Relaxed structures: FeP

Biaxial strain was applied to FeP in the (001) plane. Positive strain is tensile. The atoms and the rest of the lattice relaxed, so that the only stress is the imposed one.

FeP (Pnma), -2% biaxial strain in the (001) plane, spin-polarized, not the ground state, relaxed in PBEsol:
{"group": "Pnma", "cell": {"a": 4.994, "b": 2.947, "c": 5.783}, "sites": [["Fe", "4c", 0.0015, 0.25, 0.7981], ["P", "4c", 0.1902, 0.25, 0.4352]]}

FeP (Pnma), -1% biaxial strain in the (001) plane, spin-polarized, not the ground state, relaxed in PBEsol:
{"group": "Pnma", "cell": {"a": 5.045, "b": 2.977, "c": 5.74}, "sites": [["Fe", "4c", 0.0016, 0.25, 0.7984], ["P", "4c", 0.1902, 0.25, 0.4342]]}

FeP (Pnma), +1% biaxial strain in the (001) plane, spin-polarized, not the ground state, relaxed in PBEsol:
{"group": "Pnma", "cell": {"a": 5.147, "b": 3.037, "c": 5.659}, "sites": [["Fe", "4c", 0.0015, 0.25, 0.7992], ["P", "4c", 0.1904, 0.25, 0.4321]]}

FeP (Pnma), +2% biaxial strain in the (001) plane, spin-polarized, not the ground state, relaxed in PBEsol:
{"group": "Pnma", "cell": {"a": 5.198, "b": 3.067, "c": 5.621}, "sites": [["Fe", "4c", 0.0013, 0.25, 0.7996], ["P", "4c", 0.1906, 0.25, 0.4311]]}

FeP (Pnma), +2% biaxial strain in the (001) plane, other dimensions held, spin-polarized, not the ground state, relaxed in PBEsol:
{"group": "Pnma", "cell": {"a": 5.198, "b": 3.067, "c": 5.699}, "sites": [["Fe", "4c", 0.0001, 0.25, 0.7986], ["P", "4c", 0.1915, 0.25, 0.4317]]}
